Relaxed structures: GeO2

In GeO2, one O atom in 16 was replaced by N, F or P. All runs used one cell of 24 atoms, in which the atoms and the lattice relaxed.

F substituting for O in GeO2 (P42/mnm), 1 in 16, relaxed in PBE (GPAW):
{"group": "Imm2", "cell": {"a": 6.357, "b": 11.822, "c": 6.47}, "sites": [["F", "2a", 0, 0, 0.6999], ["Ge", "2a", 0, 0, 0.0285], ["Ge", "2b", 0, 0.5, 0.9995], ["Ge", "4d", 0, 0.1339, 0.4883], ["Ge", "4d", 0, 0.25, 0.995], ["Ge", "4d", 0, 0.3776, 0.4992], ["O", "2a", 0, 0, 0.3199], ["O", "2b", 0, 0.5, 0.3055], ["O", "2b", 0, 0.5, 0.6933], ["O", "4d", 0, 0.2513, 0.6909], ["O", "4d", 0, 0.2543, 0.302], ["O", "8e", 0.1919, 0.1235, 0.0012], ["O", "8e", 0.1958, 0.3752, 0.9995]]}

P substituting for O in GeO2 (P42/mnm), 1 in 16, spin-polarized, relaxed in PBE (GPAW):
{"group": "Imm2", "cell": {"a": 6.44, "b": 11.821, "c": 6.683}, "sites": [["Ge", "2a", 0, 0, 0.0432], ["Ge", "2b", 0, 0.5, 0.9847], ["Ge", "4d", 0, 0.1377, 0.4862], ["Ge", "4d", 0, 0.2506, 0.9823], ["Ge", "4d", 0, 0.377, 0.5006], ["O", "2a", 0, 0, 0.3113], ["O", "2b", 0, 0.5, 0.3127], ["O", "2b", 0, 0.5, 0.6882], ["O", "4d", 0, 0.2554, 0.6889], ["O", "4d", 0, 0.2565, 0.309], ["O", "8e", 0.1882, 0.3742, 0.9908], ["O", "8e", 0.1925, 0.1292, 0.0129], ["P", "2a", 0, 0, 0.7108]]}
